Relaxed structures: Ge2SiN4

In Ge2SiN4, every Si atom was replaced by Sn or Hf. Each began in the structure of Ge2SiN4, and the atoms and the lattice relaxed within its symmetry.

Ge2HfN4 (P21/m), unstable to distortion according to a learned potential, relaxed in PBE (GPAW):
{"group": "P2_1/m", "cell": {"a": 8.133, "b": 3.228, "c": 8.33, "beta": 115.14}, "sites": [["Ge", "2e", 0.2521, 0.75, 0.8447], ["Ge", "2e", 0.3877, 0.25, 0.2239], ["Hf", "2e", 0.1531, 0.75, 0.4337], ["N", "2e", 0.0151, 0.75, 0.6565], ["N", "2e", 0.2891, 0.25, 0.974], ["N", "2e", 0.3081, 0.75, 0.2891], ["N", "2e", 0.3612, 0.75, 0.6894]]}
